Relaxed structures: Ba2CuO3

The amount of Y in Ba2CuO3 was varied, by putting it in place of one Ba atom in cells of 30 and 12 atoms. In each cell the atoms and the lattice relaxed.

Y substituting for Ba in Ba2CuO3 (Immm), 10% Y, relaxed in r2SCAN:
30
Lattice="-7.4012 -4.0391 0 5.5513 -2.0203 6.6911 -5.5513 2.0203 6.6911" pbc="T T T"
Ba -5.514 -2.088 1.945
Ba -1.912 -2.097 1.934
O -0.016 -0.047 1.928
O -3.7 -4.039 2.762
O -9.252 -2.019 4.431
Ba -7.376 -4.045 4.721
Ba -3.697 -0.02 4.707
O -5.354 -2.178 4.754
O -2.048 -2.158 4.787
O 2.048 -1.882 4.787
Y -3.7 -4.039 4.883
Cu -9.252 -2.019 6.448
O -1.961 -4.085 6.634
O -5.44 -3.993 6.634
O -5.551 0 6.611
Cu -1.897 -2.058 6.707
Cu -5.473 -2.018 6.675
Cu 1.898 -1.982 6.707
Cu 5.473 -2.022 6.675
O -9.282 -0.134 6.661
O -1.82 0.135 6.661
Ba -7.439 -3.971 8.636
Ba -3.7 -4.039 8.611
O -5.535 -1.973 8.619
O -1.795 -2.019 8.623
O 1.795 -2.02 8.623
Ba -3.639 0.077 8.625
O -7.598 -3.881 11.445
Ba -5.576 -2.013 11.412
Ba -1.854 -2 11.398

Y substituting for Ba in Ba2CuO3 (Immm), 10% Y, relaxed in PBEsol:
30
Lattice="-7.3353 -4.0147 0 5.5025 -2.0091 6.5982 -5.5025 2.0091 6.5982" pbc="T T T"
Ba -5.469 -2.073 1.92
Ba -1.892 -2.083 1.914
O -0.017 -0.042 1.922
O -3.667 -4.015 2.688
O -9.17 -2.006 4.384
Ba -3.667 -0.021 4.64
O -5.307 -2.169 4.67
O -2.03 -2.141 4.701
O 2.031 -1.875 4.701
Ba 0.026 -0.01 4.653
Y -3.667 -4.015 4.81
Cu -9.17 -2.006 6.369
O -1.942 -4.05 6.536
O -5.392 -3.981 6.536
O -5.502 0.001 6.525
Cu -5.422 -2.007 6.584
Cu -1.885 -2.033 6.614
Cu 1.886 -1.983 6.614
Cu 5.423 -2.01 6.584
O -9.198 -0.123 6.569
O -1.807 0.125 6.569
Ba -3.667 -4.015 8.493
Ba -7.368 -3.949 8.518
O -5.484 -1.965 8.52
O -1.782 -2.004 8.522
O 1.783 -2.012 8.522
Ba -3.61 0.076 8.512
Ba -1.835 -1.986 11.238
O -7.53 -3.853 11.268
Ba -5.528 -1.997 11.251

Y substituting for Ba in Ba2CuO3 (Immm), 10% Y, relaxed in HSE06:
30
Lattice="-7.3517 -4.046 0 5.5122 -2.0201 6.7519 -5.5122 2.0201 6.7519" pbc="T T T"
Ba -1.924 -2.111 1.942
O -0.005 -0.072 1.89
Ba -5.469 -2.084 1.958
O -3.676 -4.045 2.848
O -9.189 -2.025 4.364
Ba -7.347 -4.022 4.777
O -5.335 -2.152 4.828
Ba -3.632 -0.014 4.755
Y -3.676 -4.045 4.934
O -2.038 -2.209 4.864
O 2.036 -1.835 4.864
Cu -9.189 -2.025 6.544
O -5.513 -0.002 6.649
O -1.919 -4.199 6.696
O -5.434 -3.891 6.696
Cu -5.449 -1.991 6.723
O -9.239 -0.161 6.741
O -1.787 0.157 6.741
Cu -1.872 -2.094 6.775
Cu 1.871 -1.949 6.775
O -5.508 -1.951 8.642
Ba -7.396 -3.986 8.71
Ba -3.676 -4.045 8.661
O -1.776 -2.046 8.697
O 1.775 -1.998 8.697
Ba -3.589 0.088 8.694
Ba -5.518 -2.048 11.529
Ba -1.881 -2.01 11.507
O -7.53 -3.918 11.58
Cu -0.064 -0.033 13.475

Y substituting for Ba in Ba2CuO3 (Immm), 25% Y, relaxed in r2SCAN:
12
Lattice="-3.621 4.0858 0.0194 3.6791 4.1389 -0.0585 1.9117 2.1015 -6.7034" pbc="T T T"
O 1.925 2.136 -4.823
Ba 0.055 4.109 -4.748
Ba 3.699 4.171 -4.745
O 2.124 6.24 -3.947
O 0.393 4.392 -2.179
Ba 1.713 2.093 -2.04
Y 1.647 6.178 -1.859
O 0.333 8.009 -1.943
O -0.343 2.269 -0.289
Cu -0.156 4.124 -0.275
Cu -3.55 4.016 0.017
O -0.048 5.969 -0.05

Y substituting for Ba in Ba2CuO3 (Immm), 25% Y, relaxed in PBEsol:
12
Lattice="-3.595 4.0383 0.0175 3.6488 4.0873 -0.0514 1.8886 2.0714 -6.6227" pbc="T T T"
O 1.906 2.11 -4.742
Ba 0.045 4.061 -4.69
Ba 3.666 4.117 -4.686
O 2.075 6.158 -3.927
O 0.378 4.327 -2.149
Ba 1.709 2.067 -2.011
O 0.325 7.922 -1.935
Y 1.633 6.103 -1.836
O -0.334 2.208 -0.276
Cu -0.157 4.064 -0.246
Cu -3.519 3.99 0.015
O -0.05 5.914 -0.049

Y substituting for Ba in Ba2CuO3 (Immm), 25% Y, relaxed in HSE06:
12
Lattice="-3.6702 4.2188 -0.0211 3.6678 4.2198 -0.0404 1.8535 2.1611 -6.6014" pbc="T T T"
Cu -1.652 6.291 -6.605
Ba -0.042 4.182 -4.7
O -1.742 6.422 -4.739
Ba 3.623 4.296 -4.626
O 2.17 6.359 -3.889
O 0.405 4.5 -2.169
Ba 1.65 2.173 -1.984
Y 1.556 6.343 -1.851
O 0.337 8.203 -1.936
O -0.451 2.407 -0.335
Cu -0.285 4.252 -0.317
O -0.161 6.075 -0.072
